Crystal record: Sc8Se6TeS5 (P2/m)

This crystal was modelled from Sb4Se3Te3 (R-3m; itself made from Sb2Te3 by substitution) by replacing Sb by Sc, then replacing 83.3% of the Te by S in an ordered pattern.

We optimised the atoms and lattice with plane-wave HSE06+D3 in VASP, keeping the symmetry. For comparison we relaxed it with r2SCAN+D3(BJ) (VASP).

Computing times, on virtual CPUs of a shared Intel Xeon server
Method | k-points | One run
HSE06+D3 (VASP) | 3×2×1 | 6.2 min on 16 CPUs
r2SCAN+D3(BJ) (VASP) | 6×3×1 | 5.6 min on 4 CPUs
HLE17 (VASP) | 6×3×1 | 13 min on 2 CPUs
HSE03 (VASP) | 3×2×1 | 3.5 min on 16 CPUs
One run is the wall time to compute the 20-atom cell from scratch, at fixed geometry with those k-points, plus any analysis of its bands, orbitals and charges, which differs between methods. Semilocal runs correct the energies, forces and stresses of HSE06+D3 (VASP) for a coarse k-mesh, and a single run's time leaves them out.

Spin-orbit coupling is left out of the properties listed below, though the crystal holds Te. The formation energy's elemental references include the S8 molecule. HSE06+D3 (VASP): In tests on layered crystals, this functional mostly had a layer's own lattice within 1%, but put the layers 2 to 3% too far apart. The HSE06+D3 k-mesh is coarse, which can put its gap about 0.1 eV off.

Method | Band gap (eV) | Formation energy (eV/atom) | Volume per atom (Å³)
HSE06+D3 | 1.85 | n/a | 23.93
r2SCAN+D3(BJ) | 1.33 | −1.970 | 23.42

In HSE06+D3 the valence edge is mainly Te p and Se p.

At 0 K, the machine-learned potential MACE-MPA-0+D3(BJ) finds no imaginary vibration in a supercell of 80 atoms. Its HSE06+D3 energy of mixing from Sc4Se3Te3 and Sc4Se3S3 in the R-3m structure is +18 meV/atom.

The crystal is monoclinic (P2/m). Its primitive cell in extended XYZ format, in Å:
20
Lattice="-3.8277 0 0 0 6.6457 0.0062 0 -2.2321 -18.8188" pbc="T T T"
Se -1.914 -1.131 -15.57
Se 0 2.258 -15.704
Se -1.914 5.545 -3.243
Se 0 2.156 -3.109
Se -1.914 -1.116 -9.409
Se 0 2.207 -9.406
Sc 0 4.457 -1.911
Sc -1.914 1.006 -1.762
Sc 0 4.42 -7.604
Sc -1.914 1.099 -7.605
Sc 0 -0.007 -11.208
Sc -1.914 3.315 -11.207
Sc 0 -0.043 -16.902
Sc -1.914 3.408 -17.051
S 0 4.426 -12.338
S -1.914 1.102 -12.344
S 0 0 0
S 0 -0.012 -6.474
S -1.914 3.311 -6.469
Te -1.914 3.323 0.003